Relaxed structures: ScNbO4

Hydrostatic pressure was applied to ScNbO4. The atoms and the lattice relaxed at each pressure.

ScNbO4 (P-4m2), at 16 GPa, relaxed in PBE (VASP):
{"group": "P-4m2", "cell": {"a": 3.449, "c": 5.048}, "sites": [["Nb", "1c", 0.5, 0.5, 0.5], ["O", "2g", 0, 0.5, 0.3122], ["O", "2g", 0, 0.5, 0.7871], ["Sc", "1a", 0, 0, 0]]}
